Computed properties of InAl6As3Sb4 (R3m)

This crystal was derived from InGa6P3Sb4 (R3m; itself made from GaSb by substitution) by replacing P by As, then replacing Ga by Al.

How was it computed?
Structure relaxed by r2SCAN in the program VASP. Also run on that structure: the hybrid HSE06 (VASP). Relaxed separately: PBEsol (VASP).

Computing times, on virtual CPUs of a shared Intel Xeon server
Method | k-points | One run
r2SCAN (VASP) | 6×6×6 | 3.6 min on 4 CPUs
PBEsol (VASP) | 6×6×6 | 2.9 min on 2 CPUs
MGGAC (VASP) | 6×6×6 | 4.5 min on 2 CPUs
HSE06 (VASP) | 4×4×4 | 26 min on 16 CPUs
One run is the wall time to compute the 14-atom cell from scratch, at fixed geometry with those k-points, plus any analysis of its bands, orbitals and charges, which differs between methods.

Spin-orbit coupling is left out of the properties listed below, though the crystal holds Sb.

Where are the atoms?
The crystal is trigonal (R3m). Its primitive cell in extended XYZ format, in Å:
14
Lattice="-2.1275 -3.685 0 4.255 0 0 -2.1275 1.2283 24.4255" pbc="T T T"
As 2.128 -1.228 4.527
As 0 0 7.719
As 0 -2.457 21.754
Al 0 -2.457 3.806
Al 2.128 -1.228 6.994
Al 0 0 10.185
Al 0 -2.457 13.807
Al -2.128 -1.228 17.424
Al 0 0 21.049
In 0 -2.457 24.395
Sb 0 -2.457 1.153
Sb 0 -2.457 11.141
Sb -2.128 -1.228 14.757
Sb 0 0 18.375

In has 1 As at 2.64 and 3 Sb at 2.73 Å.

What is known of its stability?
At 0 K, the machine-learned potential MACE-MPA-0 finds no imaginary vibration in a supercell of 56 atoms.

What does the calculation predict?
Property | Method and value
Band gap (eV) | r2SCAN gives 0.33, HSE06 gives 0.57, PBEsol gives 0.00
Formation energy (eV/atom) | r2SCAN gives −0.340, PBEsol gives −0.179
Volume per atom (Å³) | r2SCAN gives 27.36, PBEsol gives 27.23
Harmonic-mean electron mass (m_e) | r2SCAN gives 0.124
Harmonic-mean hole mass (m_e) | r2SCAN gives 0.23

In r2SCAN the valence edge is mainly Sb p and In p; the conduction edge is mainly Al s and As s. MGGAC in the program VASP disagrees on the band gap, giving 1.04 eV.